Relaxed structures: SrCu2SiS4

In SrCu2SiS4, every Sr atom was replaced by Ca or Ba. Each began in the structure of SrCu2SiS4, and the atoms and the lattice relaxed within its symmetry.

SrCu2SiS4 (I-42m), relaxed in LDA (SIESTA):
{"group": "I-42m", "cell": {"a": 6.164, "c": 7.887}, "sites": [["Cu", "4d", 0, 0.5, 0.25], ["S", "8i", 0.1979, 0.1979, 0.3415], ["Si", "2b", 0, 0, 0.5], ["Sr", "2a", 0, 0, 0]]}

CaCu2SiS4 (I-42m), relaxed in LDA (SIESTA):
{"group": "I-42m", "cell": {"a": 5.824, "c": 8.822}, "sites": [["Ca", "2a", 0, 0, 0], ["Cu", "4d", 0, 0.5, 0.25], ["S", "8i", 0.2094, 0.2094, 0.3584], ["Si", "2b", 0, 0, 0.5]]}

BaCu2SiS4 (I-42m), unstable to distortion according to a learned potential, relaxed in LDA (SIESTA):
{"group": "I-42m", "cell": {"a": 6.213, "c": 8.191}, "sites": [["Ba", "2a", 0, 0, 0], ["Cu", "4d", 0, 0.5, 0.25], ["S", "8i", 0.1928, 0.1928, 0.341], ["Si", "2b", 0, 0, 0.5]]}

CaCu2SiS4 (I-42m), held on the lattice of SrCu2SiS4, relaxed in r2SCAN (our DFT code):
{"group": "I-42m", "cell": {"a": 6.208, "c": 8.194}, "sites": [["Ca", "2a", 0, 0, 0], ["Cu", "4d", 0, 0.5, 0.25], ["S", "8i", 0.2002, 0.2002, 0.3514], ["Si", "2b", 0, 0, 0.5]]}

CaCu2SiS4 (I-42m), held on the lattice of SrCu2SiS4, relaxed in PBEsol (our DFT code):
{"group": "I-42m", "cell": {"a": 6.137, "c": 8.143}, "sites": [["Ca", "2a", 0, 0, 0], ["Cu", "4d", 0, 0.5, 0.25], ["S", "8i", 0.2024, 0.2024, 0.3497], ["Si", "2b", 0, 0, 0.5]]}

CaCu2SiS4 (I-42m), held on the lattice of SrCu2SiS4, relaxed in LDA (SIESTA):
{"group": "I-42m", "cell": {"a": 6.164, "c": 7.887}, "sites": [["Ca", "2a", 0, 0, 0], ["Cu", "4d", 0, 0.5, 0.25], ["S", "8i", 0.2023, 0.2023, 0.3456], ["Si", "2b", 0, 0, 0.5]]}
